Relaxed structures: Hf5S2Se6Te2

In Hf5S2Se6Te2, one Te atom in 6 (site 1 of 2) was replaced by P or As. All runs used one cell of 45 atoms, in which the atoms and the lattice relaxed.

P substituting for Te (site 1 of 2) in Hf5S2Se6Te2 (P3m1), 1 in 6, relaxed in r2SCAN+D3(BJ):
{"group": "P31m", "cell": {"a": 6.493, "c": 31.33}, "sites": [["Hf", "3c", 0, 0.6665, 0.9979], ["Hf", "3c", 0, 0.6667, 0.1941], ["Hf", "3c", 0, 0.6667, 0.6064], ["Hf", "3c", 0, "2/3", 0.4074], ["Hf", "3c", 0, 0.6844, 0.7879], ["P", "1a", 0, 0, 0.8369], ["S", "1a", 0, 0, 0.6495], ["S", "2b", "1/3", "2/3", 0.6494], ["S", "3c", 0, 0.3439, 0.7456], ["Se", "1a", 0, 0, 0.048], ["Se", "1a", 0, 0, 0.4569], ["Se", "2b", "1/3", "2/3", 0.0479], ["Se", "2b", "1/3", "2/3", 0.4569], ["Se", "3c", 0, 0.3324, 0.9484], ["Se", "3c", 0, 0.3333, 0.5557], ["Se", "3c", 0, 0.3333, 0.146], ["Se", "3c", 0, "1/3", 0.3574], ["Te", "1a", 0, 0, 0.2542], ["Te", "2b", "1/3", "2/3", 0.2542], ["Te", "2b", "1/3", "2/3", 0.8487]]}

P substituting for Te (site 1 of 2) in Hf5S2Se6Te2 (P3m1), 1 in 6, relaxed in rVV10:
{"group": "P31m", "cell": {"a": 6.565, "c": 31.305}, "sites": [["Hf", "3c", 0, 0.6665, 0.9977], ["Hf", "3c", 0, 0.6667, 0.1941], ["Hf", "3c", 0, "2/3", 0.4078], ["Hf", "3c", 0, 0.6667, 0.6068], ["Hf", "3c", 0, 0.6855, 0.7874], ["P", "1a", 0, 0, 0.8372], ["S", "1a", 0, 0, 0.6503], ["S", "2b", "1/3", "2/3", 0.6502], ["S", "3c", 0, 0.3446, 0.7446], ["Se", "1a", 0, 0, 0.0488], ["Se", "1a", 0, 0, 0.4584], ["Se", "2b", "1/3", "2/3", 0.0487], ["Se", "2b", "1/3", "2/3", 0.4584], ["Se", "3c", 0, 0.3322, 0.9471], ["Se", "3c", 0, 0.3333, 0.5549], ["Se", "3c", 0, 0.3333, 0.145], ["Se", "3c", 0, "1/3", 0.3567], ["Te", "1a", 0, 0, 0.2554], ["Te", "2b", "1/3", "2/3", 0.2554], ["Te", "2b", "1/3", "2/3", 0.8492]]}

As substituting for Te (site 1 of 2) in Hf5S2Se6Te2 (P3m1), 1 in 6, relaxed in r2SCAN+D3(BJ):
{"group": "P31m", "cell": {"a": 6.494, "c": 31.351}, "sites": [["As", "1a", 0, 0, 0.8413], ["Hf", "3c", 0, 0.6665, 0.9982], ["Hf", "3c", 0, 0.6667, 0.1942], ["Hf", "3c", 0, "2/3", 0.4073], ["Hf", "3c", 0, 0.6667, 0.606], ["Hf", "3c", 0, 0.6804, 0.7873], ["S", "1a", 0, 0, 0.6491], ["S", "2b", "1/3", "2/3", 0.649], ["S", "3c", 0, 0.342, 0.7453], ["Se", "1a", 0, 0, 0.0481], ["Se", "1a", 0, 0, 0.4568], ["Se", "2b", "1/3", "2/3", 0.0481], ["Se", "2b", "1/3", "2/3", 0.4568], ["Se", "3c", 0, 0.3325, 0.9487], ["Se", "3c", 0, 0.3333, 0.5554], ["Se", "3c", 0, 0.3333, 0.1461], ["Se", "3c", 0, "1/3", 0.3574], ["Te", "1a", 0, 0, 0.2542], ["Te", "2b", "1/3", "2/3", 0.2542], ["Te", "2b", "1/3", "2/3", 0.8482]]}

As substituting for Te (site 1 of 2) in Hf5S2Se6Te2 (P3m1), 1 in 6, relaxed in rVV10:
{"group": "P31m", "cell": {"a": 6.566, "c": 31.337}, "sites": [["As", "1a", 0, 0, 0.8424], ["Hf", "3c", 0, 0.6665, 0.998], ["Hf", "3c", 0, 0.6667, 0.1942], ["Hf", "3c", 0, "2/3", 0.4076], ["Hf", "3c", 0, 0.6667, 0.6064], ["Hf", "3c", 0, 0.681, 0.7866], ["S", "1a", 0, 0, 0.65], ["S", "2b", "1/3", "2/3", 0.6498], ["S", "3c", 0, 0.3424, 0.7443], ["Se", "1a", 0, 0, 0.0489], ["Se", "1a", 0, 0, 0.4582], ["Se", "2b", "1/3", "2/3", 0.0489], ["Se", "2b", "1/3", "2/3", 0.4582], ["Se", "3c", 0, 0.3323, 0.9474], ["Se", "3c", 0, 0.3333, 0.5547], ["Se", "3c", 0, 0.3333, 0.1451], ["Se", "3c", 0, "1/3", 0.3567], ["Te", "1a", 0, 0, 0.2554], ["Te", "2b", "1/3", "2/3", 0.2554], ["Te", "2b", "1/3", "2/3", 0.8487]]}
